Relaxed structures: Ag5Cu

In Ag5Cu, every Ag atom was replaced by Cd, In or Au. Each began in the structure of Ag5Cu, and the atoms and the lattice relaxed within its symmetry.

Ag5Cu (Pmmm), relaxed in PBEsol (our DFT code):
{"group": "Pmmm", "cell": {"a": 2.827, "b": 3.887, "c": 8.643}, "sites": [["Ag", "1h", 0.5, 0.5, 0.5], ["Ag", "2q", 0, 0, 0.3268], ["Ag", "2t", 0.5, 0.5, 0.1566], ["Cu", "1a", 0, 0, 0]]}

Ag5Cu (Pmmm), relaxed in SG4 (VASP):
{"group": "Pmmm", "cell": {"a": 2.828, "b": 3.891, "c": 8.634}, "sites": [["Ag", "1h", 0.5, 0.5, 0.5], ["Ag", "2q", 0, 0, 0.327], ["Ag", "2t", 0.5, 0.5, 0.1569], ["Cu", "1a", 0, 0, 0]]}

Ag5Cu (Pmmm), relaxed in r2SCAN+D4+SOC (our DFT code):
{"group": "Pmmm", "cell": {"a": 2.844, "b": 3.902, "c": 8.712}, "sites": [["Ag", "1h", 0.5, 0.5, 0.5], ["Ag", "2q", 0, 0, 0.3264], ["Ag", "2t", 0.5, 0.5, 0.1559], ["Cu", "1a", 0, 0, 0]]}

Ag5Cu (Pmmm), relaxed in HSE06 (our DFT code):
{"group": "Pmmm", "cell": {"a": 2.866, "b": 4.087, "c": 8.629}, "sites": [["Ag", "1h", 0.5, 0.5, 0.5], ["Ag", "2q", 0, 0, 0.327], ["Ag", "2t", 0.5, 0.5, 0.1587], ["Cu", "1a", 0, 0, 0]]}

Ag5Cu (Pmmm), relaxed in vdW-DF-cx (SIESTA):
{"group": "Pmmm", "cell": {"a": 2.849, "b": 3.887, "c": 8.714}, "sites": [["Ag", "1h", 0.5, 0.5, 0.5], ["Ag", "2q", 0, 0, 0.327], ["Ag", "2t", 0.5, 0.5, 0.1565], ["Cu", "1a", 0, 0, 0]]}

Cd5Cu (Pmmm), relaxed in r2SCAN (our DFT code):
{"group": "Pmmm", "cell": {"a": 2.998, "b": 3.356, "c": 11.73}, "sites": [["Cd", "1h", 0.5, 0.5, 0.5], ["Cd", "2q", 0, 0, 0.317], ["Cd", "2t", 0.5, 0.5, 0.1347], ["Cu", "1a", 0, 0, 0]]}

Cd5Cu (Pmmm), relaxed in PBEsol (our DFT code):
{"group": "Pmmm", "cell": {"a": 2.976, "b": 3.309, "c": 11.593}, "sites": [["Cd", "1h", 0.5, 0.5, 0.5], ["Cd", "2q", 0, 0, 0.3176], ["Cd", "2t", 0.5, 0.5, 0.136], ["Cu", "1a", 0, 0, 0]]}

Cd5Cu (Pmmm), relaxed in SG4 (VASP):
{"group": "Pmmm", "cell": {"a": 2.993, "b": 3.31, "c": 11.595}, "sites": [["Cd", "1h", 0.5, 0.5, 0.5], ["Cd", "2q", 0, 0, 0.3178], ["Cd", "2t", 0.5, 0.5, 0.1364], ["Cu", "1a", 0, 0, 0]]}

Cd5Cu (Pmmm), relaxed in r2SCAN+D4+SOC (our DFT code):
{"group": "Pmmm", "cell": {"a": 2.988, "b": 3.329, "c": 11.633}, "sites": [["Cd", "1h", 0.5, 0.5, 0.5], ["Cd", "2q", 0, 0, 0.3174], ["Cd", "2t", 0.5, 0.5, 0.1355], ["Cu", "1a", 0, 0, 0]]}

Cd5Cu (Pmmm), relaxed in HSE06 (our DFT code):
{"group": "Pmmm", "cell": {"a": 3.096, "b": 3.375, "c": 11.534}, "sites": [["Cd", "1h", 0.5, 0.5, 0.5], ["Cd", "2q", 0, 0, 0.3165], ["Cd", "2t", 0.5, 0.5, 0.1353], ["Cu", "1a", 0, 0, 0]]}

Cd5Cu (Pmmm), relaxed in vdW-DF-cx (SIESTA):
{"group": "Pmmm", "cell": {"a": 2.998, "b": 3.308, "c": 11.563}, "sites": [["Cd", "1h", 0.5, 0.5, 0.5], ["Cd", "2q", 0, 0, 0.3172], ["Cd", "2t", 0.5, 0.5, 0.1372], ["Cu", "1a", 0, 0, 0]]}

Au5Cu (Pmmm), relaxed in r2SCAN (our DFT code):
{"group": "Pmmm", "cell": {"a": 2.87, "b": 2.952, "c": 11.718}, "sites": [["Au", "1h", 0.5, 0.5, 0.5], ["Au", "2q", 0, 0, 0.3237], ["Au", "2t", 0.5, 0.5, 0.1453], ["Cu", "1a", 0, 0, 0]]}

Au5Cu (Pmmm), relaxed in PBEsol (our DFT code):
{"group": "Pmmm", "cell": {"a": 2.851, "b": 2.918, "c": 11.598}, "sites": [["Au", "1h", 0.5, 0.5, 0.5], ["Au", "2q", 0, 0, 0.324], ["Au", "2t", 0.5, 0.5, 0.1464], ["Cu", "1a", 0, 0, 0]]}

Au5Cu (Pmmm), relaxed in SG4 (VASP):
{"group": "Pmmm", "cell": {"a": 2.847, "b": 2.908, "c": 11.601}, "sites": [["Au", "1h", 0.5, 0.5, 0.5], ["Au", "2q", 0, 0, 0.3242], ["Au", "2t", 0.5, 0.5, 0.1471], ["Cu", "1a", 0, 0, 0]]}

Au5Cu (Pmmm), relaxed in r2SCAN+D4+SOC (our DFT code):
{"group": "Pmmm", "cell": {"a": 2.854, "b": 2.925, "c": 11.654}, "sites": [["Au", "1h", 0.5, 0.5, 0.5], ["Au", "2q", 0, 0, 0.3239], ["Au", "2t", 0.5, 0.5, 0.146], ["Cu", "1a", 0, 0, 0]]}

Au5Cu (Pmmm), relaxed in HSE06 (our DFT code):
{"group": "Pmmm", "cell": {"a": 2.885, "b": 3.039, "c": 11.41}, "sites": [["Au", "1h", 0.5, 0.5, 0.5], ["Au", "2q", 0, 0, 0.3243], ["Au", "2t", 0.5, 0.5, 0.1471], ["Cu", "1a", 0, 0, 0]]}

Cd5Cu (Pmmm), held on the lattice of Ag5Cu, relaxed in r2SCAN (our DFT code):
{"group": "Pmmm", "cell": {"a": 2.857, "b": 3.921, "c": 8.766}, "sites": [["Cd", "1h", 0.5, 0.5, 0.5], ["Cd", "2q", 0, 0, 0.3219], ["Cd", "2t", 0.5, 0.5, 0.1522], ["Cu", "1a", 0, 0, 0]]}

Cd5Cu (Pmmm), held on the lattice of Ag5Cu, relaxed in PBEsol (our DFT code):
{"group": "Pmmm", "cell": {"a": 2.826, "b": 3.887, "c": 8.644}, "sites": [["Cd", "1h", 0.5, 0.5, 0.5], ["Cd", "2q", 0, 0, 0.3223], ["Cd", "2t", 0.5, 0.5, 0.1529], ["Cu", "1a", 0, 0, 0]]}

Cd5Cu (Pmmm), held on the lattice of Ag5Cu, relaxed in SG4 (VASP):
{"group": "Pmmm", "cell": {"a": 2.828, "b": 3.891, "c": 8.634}, "sites": [["Cd", "1h", 0.5, 0.5, 0.5], ["Cd", "2q", 0, 0, 0.3226], ["Cd", "2t", 0.5, 0.5, 0.1533], ["Cu", "1a", 0, 0, 0]]}

Cd5Cu (Pmmm), held on the lattice of Ag5Cu, relaxed in r2SCAN+D4+SOC (our DFT code):
{"group": "Pmmm", "cell": {"a": 2.843, "b": 3.902, "c": 8.713}, "sites": [["Cd", "1h", 0.5, 0.5, 0.5], ["Cd", "2q", 0, 0, 0.3221], ["Cd", "2t", 0.5, 0.5, 0.1524], ["Cu", "1a", 0, 0, 0]]}

Cd5Cu (Pmmm), held on the lattice of Ag5Cu, relaxed in HSE06 (our DFT code):
{"group": "Pmmm", "cell": {"a": 2.866, "b": 4.087, "c": 8.629}, "sites": [["Cd", "1h", 0.5, 0.5, 0.5], ["Cd", "2q", 0, 0, 0.3231], ["Cd", "2t", 0.5, 0.5, 0.1551], ["Cu", "1a", 0, 0, 0]]}

Cd5Cu (Pmmm), held on the lattice of Ag5Cu, relaxed in vdW-DF-cx (SIESTA):
{"group": "Pmmm", "cell": {"a": 2.848, "b": 3.887, "c": 8.715}, "sites": [["Cd", "1h", 0.5, 0.5, 0.5], ["Cd", "2q", 0, 0, 0.3226], ["Cd", "2t", 0.5, 0.5, 0.1527], ["Cu", "1a", 0, 0, 0]]}
